Relaxed structures: LiZnSb

The amount of Ge in strained LiZnSb was varied, by putting it in place of one Sb atom in cells of 24 and 12 atoms. In each cell the atoms and the lattice normal to the strained plane relaxed.

LiZnSb (Pmmn), under +0.5% of biaxial strain in the (100) plane, relaxed in PBE (VASP):
{"group": "Pmmn", "origin": 2, "cell": {"a": 4.314, "b": 4.329, "c": 6.815}, "sites": [["Li", "2b", 0.25, 0.75, 0.3218], ["Sb", "2b", 0.25, 0.75, 0.7427], ["Zn", "2a", 0.25, 0.25, 0.9998]]}

Ge substituting for Sb in LiZnSb (Pmmn), under +0.5% of biaxial strain in the (100) plane, 12.5% Ge, relaxed in PBE (VASP):
24
Lattice="0 0 8.463 -8.657 0 0 -4.3285 -6.8145 -4.2315" pbc="T T T"
Li -8.657 -4.641 -2.116
Li -4.329 -4.362 -2.116
Li -6.376 -2.203 -0.118
Li -2.281 -2.203 -0.118
Sb -10.833 -5.049 -0.02
Sb -6.481 -5.049 -0.02
Zn -8.657 -0.002 0.02
Li -4.329 -4.662 2.116
Li -8.657 -4.633 2.116
Sb -8.657 -1.799 2.116
Sb -4.329 -1.764 2.116
Zn -6.506 -0.039 2.116
Zn -2.151 -0.039 2.116
Zn -8.657 -0.002 4.211
Sb -10.833 -5.049 4.252
Sb -6.481 -5.049 4.252
Li -6.376 -2.203 4.35
Li -2.281 -2.203 4.35
Zn -4.329 -0.037 4.327
Sb -8.657 -1.739 6.347
Ge -4.329 -1.671 6.347
Zn -6.378 -0.039 6.347
Zn -2.279 -0.039 6.347
Zn -4.329 -0.037 8.368

Ge substituting for Sb in LiZnSb (Pmmn), under +0.5% of biaxial strain in the (100) plane, 25% Ge, relaxed in PBE (VASP):
12
Lattice="4.3285 0 -4.1689 -4.3285 0 -4.1689 0 6.8145 4.1689" pbc="T T T"
Li 0 2.312 -6.253
Sb -2.164 1.767 -4.169
Sb 2.164 1.767 -4.169
Li 0 2.253 -2.084
Sb 0 5.097 -2.084
Li -2.164 4.618 0
Li 2.164 4.618 0
Zn 0 6.771 0.11
Ge 0 5.064 2.084
Zn -2.029 6.739 2.084
Zn 2.029 6.739 2.084
Zn 0 6.771 4.059

Ge substituting for Sb in LiZnSb (Pmmn), under +0.5% of biaxial strain in the (100) plane, 25% Ge, relaxed in r2SCAN (VASP):
12
Lattice="4.3285 0 -4.1316 -4.3285 0 -4.1316 0 6.8145 4.1316" pbc="T T T"
Li 0 2.377 -6.197
Sb -2.164 1.72 -4.132
Sb 2.164 1.72 -4.132
Li 0 2.325 -2.066
Sb 0 5.149 -2.066
Li -2.164 4.561 0
Li 2.164 4.561 0
Zn 0 6.777 0.117
Ge 0 5.097 2.066
Zn -2.007 6.727 2.066
Zn 2.007 6.727 2.066
Zn 0 6.777 4.015
